Relaxed structures: InGa2PAs2

In InGa2PAs2, every P atom was replaced by N or Sb. Each began in the structure of InGa2PAs2, and the atoms and the lattice relaxed within its symmetry.

InGa2PAs2 (Imm2), relaxed in r2SCAN (our DFT code):
{"group": "Imm2", "cell": {"a": 4.044, "b": 4.059, "c": 17.323}, "sites": [["As", "2a", 0, 0, 0.2519], ["As", "2a", 0, 0, 0.5907], ["Ga", "2b", 0, 0.5, 0.3328], ["Ga", "2b", 0, 0.5, 0.6707], ["In", "2b", 0, 0.5, 0.9961], ["P", "2a", 0, 0, 0.9077]]}

InGa2PAs2 (Imm2), relaxed in HSE06 (our DFT code):
{"group": "Imm2", "cell": {"a": 4.052, "b": 4.067, "c": 17.338}, "sites": [["As", "2a", 0, 0, 0.2519], ["As", "2a", 0, 0, 0.5903], ["Ga", "2b", 0, 0.5, 0.333], ["Ga", "2b", 0, 0.5, 0.6706], ["In", "2b", 0, 0.5, 0.9961], ["P", "2a", 0, 0, 0.9081]]}

InGa2PAs2 (Imm2), relaxed in HSE12 (our DFT code):
{"group": "Imm2", "cell": {"a": 4.042, "b": 4.057, "c": 17.306}, "sites": [["As", "2b", 0, 0.5, 0.2519], ["As", "2b", 0, 0.5, 0.5903], ["Ga", "2a", 0, 0, 0.333], ["Ga", "2a", 0, 0, 0.6706], ["In", "2a", 0, 0, 0.9961], ["P", "2b", 0, 0.5, 0.9081]]}

InGa2PAs2 (Imm2), relaxed in LDA (CP2K):
{"group": "Imm2", "cell": {"a": 4.007, "b": 4.023, "c": 17.161}, "sites": [["As", "2a", 0, 0, 0.252], ["As", "2a", 0, 0, 0.5905], ["Ga", "2b", 0, 0.5, 0.333], ["Ga", "2b", 0, 0.5, 0.6707], ["In", "2b", 0, 0.5, 0.996], ["P", "2a", 0, 0, 0.9078]]}

InGa2NAs2 (Imm2), relaxed in HSE06 (our DFT code):
{"group": "Imm2", "cell": {"a": 3.809, "b": 3.896, "c": 16.196}, "sites": [["As", "2a", 0, 0, 0.2623], ["As", "2a", 0, 0, 0.583], ["Ga", "2b", 0, 0.5, 0.3507], ["Ga", "2b", 0, 0.5, 0.6706], ["In", "2b", 0, 0.5, 0.9757], ["N", "2a", 0, 0, 0.9077]]}

InGa2SbAs2 (Imm2), relaxed in r2SCAN (our DFT code):
{"group": "Imm2", "cell": {"a": 4.204, "b": 4.228, "c": 17.964}, "sites": [["As", "2a", 0, 0, 0.2543], ["As", "2a", 0, 0, 0.9044], ["Ga", "2b", 0, 0.5, 0.3294], ["Ga", "2b", 0, 0.5, 0.6782], ["In", "2b", 0, 0.5, 0.9917], ["Sb", "2a", 0, 0, 0.5921]]}

InGa2SbAs2 (Imm2), relaxed in PBEsol (our DFT code):
{"group": "Imm2", "cell": {"a": 4.195, "b": 4.22, "c": 17.883}, "sites": [["As", "2a", 0, 0, 0.2543], ["As", "2a", 0, 0, 0.9045], ["Ga", "2b", 0, 0.5, 0.3294], ["Ga", "2b", 0, 0.5, 0.6781], ["In", "2b", 0, 0.5, 0.9916], ["Sb", "2a", 0, 0, 0.592]]}

InGa2SbAs2 (Imm2), relaxed in HSE06 (our DFT code):
{"group": "Imm2", "cell": {"a": 4.21, "b": 4.232, "c": 17.974}, "sites": [["As", "2b", 0, 0.5, 0.2541], ["As", "2b", 0, 0.5, 0.9049], ["Ga", "2a", 0, 0, 0.3296], ["Ga", "2a", 0, 0, 0.6778], ["In", "2a", 0, 0, 0.9919], ["Sb", "2b", 0, 0.5, 0.5917]]}

InGa2SbAs2 (Imm2), relaxed in HSE12 (our DFT code):
{"group": "Imm2", "cell": {"a": 4.195, "b": 4.216, "c": 17.964}, "sites": [["As", "2a", 0, 0, 0.2541], ["As", "2a", 0, 0, 0.9049], ["Ga", "2b", 0, 0.5, 0.3296], ["Ga", "2b", 0, 0.5, 0.6778], ["In", "2b", 0, 0.5, 0.9919], ["Sb", "2a", 0, 0, 0.5916]]}

InGa2SbAs2 (Imm2), relaxed in LDA (CP2K):
{"group": "Imm2", "cell": {"a": 4.166, "b": 4.19, "c": 17.745}, "sites": [["As", "2a", 0, 0, 0.2542], ["As", "2a", 0, 0, 0.9047], ["Ga", "2b", 0, 0.5, 0.3295], ["Ga", "2b", 0, 0.5, 0.6778], ["In", "2b", 0, 0.5, 0.9919], ["Sb", "2a", 0, 0, 0.5919]]}
